Relaxed structures: SnSi3O8

One point defect at a time was put into SnSi3O8: Si vacancy (site 1 of 2); Si vacancy (site 2 of 2). The perfect cell has 24 atoms. Its lattice was held, and the atoms relaxed.

SnSi3O8 (Cmmm), relaxed in optB88-vdW (SIESTA):
{"group": "Cmmm", "cell": {"a": 6.094, "b": 6.29, "c": 5.773}, "sites": [["O", "4i", 0, 0.3261, 0], ["O", "4j", 0, 0.3059, 0.5], ["O", "8o", 0.2042, 0, 0.2784], ["Si", "2d", 0, 0, 0.5], ["Si", "4l", 0, 0.5, 0.262], ["Sn", "2a", 0, 0, 0]]}

A neutral Si vacancy (site 1 of 2) in SnSi3O8 (Cmmm), 24-atom cell, spin-polarized, relaxed in r2SCAN (VASP):
23
Lattice="6.0207 0 0 0 -6.212 0 -3.0104 3.106 -5.6575" pbc="T T T"
Sn 3.01 -3.106 -5.615
O 3.01 -1.084 -5.635
Sn 0 0 -5.633
O 3.01 1.084 -5.635
Si 3.01 0 -4.201
O -1.219 0 -4.078
O 1.219 0 -4.078
O -1.811 -3.106 -4.015
O 1.811 -3.106 -4.015
O 3.01 -1.193 -2.863
O 3.01 1.193 -2.863
Si 3.01 -3.106 -2.812
Si 0 0 -2.819
O 0 -4.412 -2.639
O 0 -1.8 -2.639
O 1.772 -3.106 -1.561
O 4.249 -3.106 -1.561
O 1.218 0 -1.583
O 4.803 0 -1.583
Si 0 -3.106 -1.477
Si 3.01 0 -1.536
O 3.01 -5.106 -0.262
O 3.01 -1.106 -0.262

A neutral Si vacancy (site 1 of 2) in SnSi3O8 (Cmmm), 24-atom cell, spin-polarized, relaxed in PBEsol (Quantum ESPRESSO):
23
Lattice="6.0292 0 0 0 -6.2151 0 -3.0146 3.1076 -5.6654" pbc="T T T"
Sn 3.015 -3.108 -5.61
O 3.015 -1.081 -5.647
Sn 0 0 -5.642
O 3.015 1.081 -5.647
Si 3.015 0 -4.217
O -1.224 0 -4.079
O 1.224 0 -4.079
O -1.794 -3.108 -4.012
O 1.794 -3.108 -4.012
O 3.015 -1.197 -2.876
O 3.015 1.197 -2.876
Si 3.015 -3.108 -2.822
Si 0 0 -2.816
O 0 -4.422 -2.643
O 0 -1.793 -2.643
O 1.775 -3.108 -1.57
O 4.254 -3.108 -1.57
O 1.227 0 -1.58
O 4.802 0 -1.58
Si 0 -3.108 -1.496
Si 3.015 0 -1.53
O 3.015 -5.105 -0.258
O 3.015 -1.11 -0.258

A neutral Si vacancy (site 1 of 2) in SnSi3O8 (Cmmm), 24-atom cell, spin-polarized, relaxed in LDA (VASP):
23
Lattice="5.9952 0 0 0 -6.1714 0 -2.9976 3.0857 -5.6482" pbc="T T T"
Sn 2.998 -3.086 -5.593
O 2.998 -1.077 -5.634
Sn 0 0 -5.622
O 2.998 1.077 -5.634
Si 2.998 0 -4.209
O -1.221 0 -4.069
O 1.221 0 -4.069
O -1.78 -3.086 -4.004
O 1.78 -3.086 -4.004
O 2.998 -1.194 -2.865
O 2.998 1.194 -2.865
Si 2.998 -3.086 -2.812
Si 0 0 -2.808
O 0 -4.394 -2.643
O 0 -1.778 -2.643
O 1.765 -3.086 -1.562
O 4.23 -3.086 -1.562
O 1.223 0 -1.569
O 4.772 0 -1.569
Si 0 -3.086 -1.504
Si 2.998 0 -1.517
O 2.998 -5.064 -0.247
O 2.998 -1.107 -0.247

A neutral Si vacancy (site 1 of 2) in SnSi3O8 (Cmmm), 24-atom cell, spin-polarized, relaxed in optB88-vdW (SIESTA):
23
Lattice="6.0944 0 0 0 -6.2902 0 -3.0472 3.1451 -5.773" pbc="T T T"
O 3.047 -1.091 -5.756
O 3.047 1.091 -5.756
Sn 3.047 -3.145 -5.708
Sn 0 0 -5.75
Si 3.047 0 -4.295
O -1.236 0 -4.154
O 1.236 0 -4.154
O -1.795 -3.145 -4.081
O 1.795 -3.145 -4.081
Si 3.047 -3.145 -2.882
O 3.047 -1.21 -2.929
Si 0 0 -2.866
O 3.047 1.21 -2.929
O 0 -4.468 -2.711
O 0 -1.822 -2.711
O 1.795 -3.145 -1.606
O 4.3 -3.145 -1.606
O 1.238 0 -1.611
Si 3.047 0 -1.551
O 4.857 0 -1.611
Si 0 -3.145 -1.536
O 3.047 -5.174 -0.252
O 3.047 -1.116 -0.252
